Relaxed structures: IrNi3Si4

Biaxial strain was applied to IrNi3Si4 in the (010) plane. Positive strain is tensile. Indices refer to the conventional cell of the ordered crystal (Pm). The atoms and the rest of the lattice relaxed, so that the only stress is the imposed one.

IrNi3Si4 (Pm), -1.5% biaxial strain in the (010) plane, relaxed in r2SCAN (VASP):
{"group": "Pm", "cell": {"a": 5.116, "b": 3.421, "c": 5.697, "beta": 90.02}, "sites": [["Ir", "1b", 0.4938, 0.5, 0.6896], ["Ni", "1a", 0.0095, 0, 0.1941], ["Ni", "1a", 0.5053, 0, 0.3035], ["Ni", "1b", 0.9928, 0.5, 0.8097], ["Si", "1a", 0.1732, 0, 0.579], ["Si", "1a", 0.6826, 0, 0.9287], ["Si", "1b", 0.3178, 0.5, 0.0891], ["Si", "1b", 0.825, 0.5, 0.4063]]}

IrNi3Si4 (Pm), -1.5% biaxial strain in the (010) plane, relaxed in PBEsol (VASP):
{"group": "Pm", "cell": {"a": 5.108, "b": 3.426, "c": 5.659, "beta": 90.03}, "sites": [["Ir", "1b", 0.4924, 0.5, 0.312], ["Ni", "1a", 0.0115, 0, 0.8078], ["Ni", "1a", 0.5069, 0, 0.6947], ["Ni", "1b", 0.9913, 0.5, 0.1882], ["Si", "1a", 0.172, 0, 0.4184], ["Si", "1a", 0.6833, 0, 0.0733], ["Si", "1b", 0.3182, 0.5, 0.9083], ["Si", "1b", 0.8243, 0.5, 0.5974]]}

IrNi3Si4 (Pm), -0.75% biaxial strain in the (010) plane, relaxed in r2SCAN (VASP):
{"group": "Pm", "cell": {"a": 5.155, "b": 3.391, "c": 5.741, "beta": 90.02}, "sites": [["Ir", "1b", 0.4945, 0.5, 0.69], ["Ni", "1a", 0.0087, 0, 0.1945], ["Ni", "1a", 0.5045, 0, 0.3028], ["Ni", "1b", 0.9936, 0.5, 0.8095], ["Si", "1a", 0.1741, 0, 0.5769], ["Si", "1a", 0.6832, 0, 0.9307], ["Si", "1b", 0.3172, 0.5, 0.0866], ["Si", "1b", 0.8241, 0.5, 0.4088]]}

IrNi3Si4 (Pm), -0.75% biaxial strain in the (010) plane, relaxed in PBEsol (VASP):
{"group": "Pm", "cell": {"a": 5.147, "b": 3.393, "c": 5.702, "beta": 90.03}, "sites": [["Ir", "1b", 0.4932, 0.5, 0.3115], ["Ni", "1a", 0.0107, 0, 0.8073], ["Ni", "1a", 0.506, 0, 0.6953], ["Ni", "1b", 0.9921, 0.5, 0.1884], ["Si", "1a", 0.1729, 0, 0.4207], ["Si", "1a", 0.6841, 0, 0.071], ["Si", "1b", 0.3176, 0.5, 0.911], ["Si", "1b", 0.8234, 0.5, 0.5947]]}

IrNi3Si4 (Pm), +0.75% biaxial strain in the (010) plane, relaxed in r2SCAN (VASP):
{"group": "Pm", "cell": {"a": 5.233, "b": 3.318, "c": 5.827, "beta": 90.02}, "sites": [["Ir", "1b", 0.4959, 0.5, 0.6904], ["Ni", "1a", 0.0077, 0, 0.1951], ["Ni", "1a", 0.503, 0, 0.3017], ["Ni", "1b", 0.9948, 0.5, 0.8097], ["Si", "1a", 0.1755, 0, 0.5726], ["Si", "1a", 0.6846, 0, 0.9352], ["Si", "1b", 0.3162, 0.5, 0.0817], ["Si", "1b", 0.8222, 0.5, 0.4135]]}

IrNi3Si4 (Pm), +0.75% biaxial strain in the (010) plane, relaxed in PBEsol (VASP):
{"group": "Pm", "cell": {"a": 5.225, "b": 3.315, "c": 5.789, "beta": 90.03}, "sites": [["Ir", "1b", 0.4946, 0.5, 0.311], ["Ni", "1a", 0.0097, 0, 0.8068], ["Ni", "1a", 0.5044, 0, 0.6964], ["Ni", "1b", 0.9935, 0.5, 0.1883], ["Si", "1a", 0.1744, 0, 0.4254], ["Si", "1a", 0.6857, 0, 0.0661], ["Si", "1b", 0.3164, 0.5, 0.9163], ["Si", "1b", 0.8214, 0.5, 0.5897]]}

IrNi3Si4 (Pm), +1.5% biaxial strain in the (010) plane, relaxed in r2SCAN (VASP):
{"group": "Pm", "cell": {"a": 5.272, "b": 3.279, "c": 5.871, "beta": 90.02}, "sites": [["Ir", "1b", 0.4964, 0.5, 0.6905], ["Ni", "1a", 0.0072, 0, 0.1953], ["Ni", "1a", 0.5025, 0, 0.3011], ["Ni", "1b", 0.9955, 0.5, 0.8099], ["Si", "1a", 0.1761, 0, 0.5706], ["Si", "1a", 0.6853, 0, 0.9374], ["Si", "1b", 0.3158, 0.5, 0.0795], ["Si", "1b", 0.8213, 0.5, 0.4157]]}

IrNi3Si4 (Pm), +1.5% biaxial strain in the (010) plane, relaxed in PBEsol (VASP):
{"group": "Pm", "cell": {"a": 5.263, "b": 3.274, "c": 5.832, "beta": 90.03}, "sites": [["Ir", "1b", 0.4951, 0.5, 0.3109], ["Ni", "1a", 0.0092, 0, 0.8065], ["Ni", "1a", 0.5038, 0, 0.697], ["Ni", "1b", 0.9941, 0.5, 0.188], ["Si", "1a", 0.175, 0, 0.4278], ["Si", "1a", 0.6864, 0, 0.0636], ["Si", "1b", 0.3159, 0.5, 0.9188], ["Si", "1b", 0.8204, 0.5, 0.5873]]}

IrNi3Si4 (Pm), +1.5% biaxial strain in the (010) plane, other dimensions held, relaxed in r2SCAN (VASP):
{"group": "Pm", "cell": {"a": 5.272, "b": 3.357, "c": 5.871, "beta": 90.02}, "sites": [["Ir", "1b", 0.4968, 0.5, 0.6914], ["Ni", "1a", 0.0061, 0, 0.1966], ["Ni", "1a", 0.502, 0, 0.3007], ["Ni", "1b", 0.9958, 0.5, 0.8083], ["Si", "1a", 0.178, 0, 0.5731], ["Si", "1a", 0.6846, 0, 0.9341], ["Si", "1b", 0.3153, 0.5, 0.0814], ["Si", "1b", 0.8213, 0.5, 0.4143]]}

IrNi3Si4 (Pm), +1.5% biaxial strain in the (010) plane, other dimensions held, relaxed in PBEsol (VASP):
{"group": "Pm", "cell": {"a": 5.263, "b": 3.356, "c": 5.832, "beta": 90.03}, "sites": [["Ir", "1b", 0.4954, 0.5, 0.3101], ["Ni", "1a", 0.0082, 0, 0.8053], ["Ni", "1a", 0.5036, 0, 0.6973], ["Ni", "1b", 0.9943, 0.5, 0.1896], ["Si", "1a", 0.1769, 0, 0.4248], ["Si", "1a", 0.6858, 0, 0.0674], ["Si", "1b", 0.3154, 0.5, 0.9164], ["Si", "1b", 0.8203, 0.5, 0.5891]]}
